Computed properties of K2In2Si3GeO12 (P1)

This crystal was modelled from KInGe2O6 (C2/c) by replacing 75% of the Ge by Si in an ordered pattern.

We optimised the atoms and lattice with plane-wave r2SCAN in our DFT code. For comparison we relaxed it with the hybrid HSE06 (our DFT code) and PBEsol (our DFT code).

Computing times, on virtual CPUs of a shared AMD EPYC server
Method | k-points | One run
r2SCAN (our DFT code) | 3×3×4 | 1.7 min on 1 CPU
PBEsol (our DFT code) | 3×3×4 | 59 s on 1 CPU
r2SCAN+D3(BJ) (our DFT code) | 3×3×4 | 50 s on 1 CPU
DD-r2SCANH (VASP) | 2×2×2 | not given
HSE06 (our DFT code) | 3×3×3 | 76 s on 2 CPUs
One run is the wall time to compute the 20-atom cell from scratch, at fixed geometry with those k-points, plus any analysis of its bands, orbitals and charges, which differs between methods. One run of DD-r2SCANH (VASP) leaves out the run for its permittivity. Semilocal runs correct the energies, forces and stresses of HSE06 (our DFT code) for a coarse k-mesh, and a single run's time leaves them out.

The HSE06 k-mesh is coarse, which can put its gap about 0.05 eV off.

The crystal is triclinic (P1). Its primitive cell in fractional coordinates:
a, b, c = 6.937, 6.88, 5.45 Å; α, β, γ = 100.33°, 100.24°, 86.51°
O 0.6928 0.5416 0.6391
O 0.3241 0.4628 0.37
O 0.4468 0.3148 0.8661
O 0.5443 0.6922 0.1377
O 0.1374 0.1665 0.5375
O 0.8475 0.826 0.4771
O 0.8302 0.845 0.9775
O 0.1734 0.131 0.0201
O 0.9006 0.4084 0.2039
O 0.0911 0.612 0.7655
O 0.6196 0.0903 0.271
O 0.3993 0.9143 0.7196
K 0.8031 0.1795 0.7529
K 0.1846 0.8097 0.2527
Ge 0.1268 0.304 0.2905
Si 0.8711 0.6978 0.712
Si 0.703 0.8686 0.2126
Si 0.2996 0.1282 0.7898
In 0.3973 0.6126 0.7544
In 0.6073 0.3947 0.2501

Property | r2SCAN | HSE06 | PBEsol
Band gap (eV) | 4.05 | 5.16 | 3.27
Formation energy (eV/atom) | −2.445 | −2.295 | −2.275
Volume per atom (Å³) | 12.59 | 12.66 | 12.61
Mean static permittivity | 7.1 | n/a | 7.7
Bulk modulus (GPa) | n/a | n/a | 102

In r2SCAN the gap is nearly direct; the valence edge is mainly O p. The hybrid DD-r2SCANH in the program VASP disagrees on the band gap, giving 7.15 eV.

At 0 K, r2SCAN finds no imaginary vibration at the zone centre.